Computed properties of Pb2CdSn3S6 (C2/m)

The starting structure is that of PbSnS2 (R-3m), with 1/3 of the Pb replaced by Cd in one ordered arrangement.

How was it computed?
Structure relaxed by PBEsol in our DFT code. Relaxed separately: the hybrid HSE06 (our DFT code) and the machine-learned potential SevenNet-l3i5.

Computing times, on virtual CPUs of a shared AMD EPYC server
Method | k-points | One run
PBEsol (our DFT code) | 6×3×6 | 68 s on 1 CPU
HSEsol (our DFT code) | 4×2×4 | 57 s on 2 CPUs
HSE06 (our DFT code) | 4×2×4 | 50 s on 2 CPUs
SevenNet-l3i5 | n/a | under 1 s on 1 CPU
One run is the wall time to compute the 12-atom cell from scratch, at fixed geometry with those k-points, plus any analysis of its bands, orbitals and charges, which differs between methods. Semilocal runs correct the energies, forces and stresses of HSEsol (our DFT code) and HSE06 (our DFT code) for a coarse k-mesh, and a single run's time leaves them out.

Spin-orbit coupling is left out of the properties listed below, though the crystal holds Pb. The formation energy's elemental references include the S8 molecule. The HSE06 k-mesh is coarse, which can put its gap about 0.05 eV off.

Where are the atoms?
The crystal is monoclinic, C2/m (No. 12), with a = 17.728 Å, b = 4.089 Å, c = 8.169 Å, β = 103.7°. Its sites are S 4i (0.5054, 0, 0.259), 4i (0.1638, 0, 0.089), 4i (0.1504, 0, 0.572); Cd 2c (0, 0, 1/2); Sn 4i (0.6614, 0, 0.336), 2a (0, 0, 0); Pb 4i (0.3352, 0, 0.169).

What is known of its stability?
At 0 K, PBEsol finds no imaginary vibration at the zone centre, though SevenNet-l3i5 finds it unstable, with imaginary vibration at the zone centre (down to 27i cm⁻¹).

What does the calculation predict?
Band gap (eV): PBEsol gives 0.25, HSE06 gives 0.90
Formation energy (eV/atom): PBEsol gives −0.501, HSE06 gives −0.470, SevenNet-l3i5 gives −0.470
Volume per atom (Å³): PBEsol gives 23.98, HSE06 gives 25.43, SevenNet-l3i5 gives 25.45
Bulk modulus (GPa): PBEsol gives 53, SevenNet-l3i5 gives 30

The PBEsol gap is so narrow that the bands may be crossed or inverted. Local-orbital optB88-vdW in the program CP2K disagrees on the formation energy, giving −0.649 eV/atom. r2SCAN in our DFT code has no result, as its relaxation didn't settle in 14 steps. r2SCAN in the program VASP has no result, as its relaxation didn't settle in 14 steps.